Monoclinic Ga2AlB3N2Sb4 from first principles

Ga2AlB3N2Sb4 was built from GaB2NAs2 (P3m1; itself made from BAs by substitution) by replacing 25% of the B by Al in an ordered pattern, then replacing As by Sb.

Method
Structure relaxed by PBEsol in our DFT code. Relaxed separately: the machine-learned potential PET-MAD-S 1.6.

Computing times, on virtual CPUs of a shared AMD EPYC server
Method | k-points | One run
PBEsol (our DFT code) | 9×6×9 | 3 min on 1 CPU
r2SCAN (our DFT code) | 9×6×9 | 1.8 min on 2 CPUs
HSE06 (VASP) | 5×3×5 | not given
PET-MAD-S 1.6 | n/a | under 1 s on 1 CPU
One run is the wall time to compute the 12-atom cell from scratch, at fixed geometry with those k-points, plus any analysis of its bands, orbitals and charges, which differs between methods.

An atom moved by 1.4 Å as the cell relaxed, so its bonds may not be those that it was built with. The density of states is a broadened average over interpolated bands, and can be 20% or more from the value at the Fermi level itself.

Properties
Property | PBEsol | PET-MAD-S 1.6
Formation energy (eV/atom) | 0.120 | 0.097
Volume per atom (Å³) | 17.55 | 17.87
Bulk modulus (GPa) | 82 | 81
Density of states within 0.4 eV of E_F (states/eV per atom) | 0.20 | n/a
Shear modulus (GPa) | 40 | 34
Debye temperature from elasticity (K) | 342 | 317
Highest phonon at Γ (cm⁻¹) | 1157 | 1153

It has no band gap in PBEsol.

Stability
At 0 K, PBEsol finds no imaginary vibration at the zone centre. In PBEsol it is unstable against its elements.

Structure
Monoclinic, Cm (No. 8), with a = 18.542 Å, b = 3.406 Å, c = 6.911 Å, β = 105.2°
Al 2a (0.0871, 0, 0.208)
B 2a (0.6332, 0, 0.697), 2a (0.3836, 0, 0.929), 2a (0.9435, 0, 0.558)
N 2a (0.3538, 0, 0.097), 2a (0.8603, 0, 0.480)
Ga 2a (0.8224, 0, 0.185), 2a (0.3303, 0, 0.611)
Sb 2a (0.9658, 0, 0.901), 2a (0.5161, 0, 0.480), 2a (0.6700, 0, 0.033), 2a (0.1839, 0, 0.570)